Relaxed structures: Co3Pd

In Co3Pd, one Pd atom in 8 was replaced by Ir or Au. All runs used one cell of 32 atoms, in which the atoms and the lattice relaxed.

Co3Pd (P4/mmm), spin-polarized, relaxed in PBEsol:
{"group": "P4/mmm", "cell": {"a": 2.568, "c": 7.025}, "sites": [["Co", "1a", 0, 0, 0], ["Co", "2h", 0.5, 0.5, 0.2301], ["Pd", "1b", 0, 0, 0.5]]}

Ir substituting for Pd in Co3Pd (P4/mmm), 1 in 8, spin-polarized, relaxed in PBEsol:
{"group": "I4/mmm", "cell": {"a": 7.277, "c": 13.983}, "sites": [["Co", "4d", 0, 0.5, 0.25], ["Co", "4e", 0, 0, 0.2515], ["Co", "8f", 0.25, 0.25, 0.25], ["Co", "16n", 0, 0.2463, 0.1343], ["Co", "16n", 0, 0.2505, 0.3649], ["Ir", "2a", 0, 0, 0], ["Pd", "2b", 0, 0, 0.5], ["Pd", "4c", 0, 0.5, 0], ["Pd", "8h", 0.2496, 0.2496, 0.5]]}

Au substituting for Pd in Co3Pd (P4/mmm), 1 in 8, spin-polarized, relaxed in PBEsol:
{"group": "I4/mmm", "cell": {"a": 7.283, "c": 14.063}, "sites": [["Au", "2a", 0, 0, 0], ["Co", "4d", 0, 0.5, 0.25], ["Co", "4e", 0, 0, 0.2494], ["Co", "8f", 0.25, 0.25, 0.25], ["Co", "16n", 0, 0.2498, 0.3648], ["Co", "16n", 0, 0.2535, 0.1359], ["Pd", "2b", 0, 0, 0.5], ["Pd", "4c", 0, 0.5, 0], ["Pd", "8h", 0.2482, 0.2482, 0.5]]}
